Relaxed structures: Zr2MoGe2

Films of Zr2MoGe2 were cut with (100) or (101) faces. Each has the bulk's composition, and bare surfaces. Indices refer to the conventional cell of the ordered crystal (P4/mbm). The in-plane lattice was held at the bulk's, and all atoms relaxed.

The (100) surface of Zr2MoGe2 (P4/mbm), 10.2 Å film, relaxed in r2SCAN:
15
Lattice="6.8273 0 0 0 3.832 0 0 0 22.1236" pbc="T T F"
Ge 0.891 1.916 6.523
Zr 5.357 0 6.636
Mo 3.382 1.916 7.675
Ge 5.995 1.916 8.505
Zr 1.277 0 8.695
Zr 4.67 0 9.914
Ge 2.522 1.916 10.152
Mo 0 1.916 11.062
Ge 4.305 1.916 11.972
Zr 2.157 0 12.209
Zr 5.551 0 13.429
Ge 0.833 1.916 13.619
Mo 3.445 1.916 14.449
Zr 1.47 0 15.488
Ge 5.937 1.916 15.6

The (100) surface of Zr2MoGe2 (P4/mbm), 10.2 Å film, relaxed in PBEsol:
15
Lattice="6.778 0 0 0 3.794 0 0 0 22.1236" pbc="T T F"
Ge 0.886 1.897 6.542
Zr 5.295 0 6.668
Mo 3.363 1.897 7.705
Ge 5.952 1.897 8.525
Zr 1.259 0 8.714
Zr 4.626 0 9.917
Ge 2.496 1.897 10.16
Mo 0 1.897 11.062
Ge 4.282 1.897 11.963
Zr 2.152 0 12.206
Zr 5.519 0 13.41
Ge 0.825 1.897 13.599
Mo 3.415 1.897 14.418
Zr 1.483 0 15.455
Ge 5.892 1.897 15.581

The (101) surface of Zr2MoGe2 (P4/mbm), 9.9 Å film, relaxed in r2SCAN:
30
Lattice="6.8273 0 0 0 7.8292 0 0 0 22.4227" pbc="T T F"
Ge 1.038 1.226 6.557
Zr 4.818 4.986 6.766
Ge 6.019 2.711 7.316
Mo 3.44 1.91 7.39
Zr 2.24 6.999 7.729
Ge 2.363 4.213 7.906
Zr 5.592 0.05 8.145
Mo 6.753 4.948 8.762
Ge 4.225 5.76 9.213
Zr 1.219 2.123 9.289
Zr 4.6 3.026 9.742
Ge 0.841 7.198 9.951
Mo 3.389 0.181 10.348
Ge 5.931 0.956 10.811
Zr 2.151 5.079 10.923
Zr 5.565 6.088 11.5
Ge 2.517 2.382 11.612
Mo 6.803 3.157 12.074
Ge 4.255 3.969 12.472
Zr 1.186 0.312 12.681
Zr 4.633 1.215 13.134
Ge 0.811 5.407 13.21
Mo 3.339 6.219 13.661
Zr 2.178 3.288 14.277
Ge 5.777 6.955 14.517
Zr 5.654 4.168 14.694
Mo 0.026 1.428 15.033
Ge 2.605 0.627 15.107
Zr 1.404 6.181 15.657
Ge 4.452 2.112 15.866

The (101) surface of Zr2MoGe2 (P4/mbm), 9.9 Å film, relaxed in PBEsol:
30
Lattice="6.778 0 0 0 7.7676 0 0 0 22.4227" pbc="T T F"
Ge 1.042 1.211 6.595
Zr 4.779 4.959 6.801
Ge 5.97 2.691 7.364
Mo 3.423 1.859 7.452
Zr 2.221 6.918 7.751
Ge 2.339 4.156 7.905
Zr 5.559 0.04 8.177
Mo 6.709 4.905 8.785
Ge 4.193 5.712 9.235
Zr 1.207 2.1 9.311
Zr 4.564 3.004 9.766
Ge 0.841 7.133 9.963
Mo 3.362 0.181 10.357
Ge 5.884 0.951 10.814
Zr 2.133 5.028 10.919
Zr 5.522 6.051 11.503
Ge 2.496 2.36 11.608
Mo 6.751 3.13 12.065
Ge 4.23 3.946 12.46
Zr 1.175 0.308 12.657
Zr 4.596 1.212 13.112
Ge 0.804 5.367 13.188
Mo 3.32 6.174 13.637
Zr 2.17 3.272 14.246
Ge 5.728 6.924 14.518
Zr 5.61 4.161 14.671
Mo 0.034 1.453 14.971
Ge 2.581 0.621 15.059
Zr 1.39 6.12 15.621
Ge 4.431 2.1 15.827
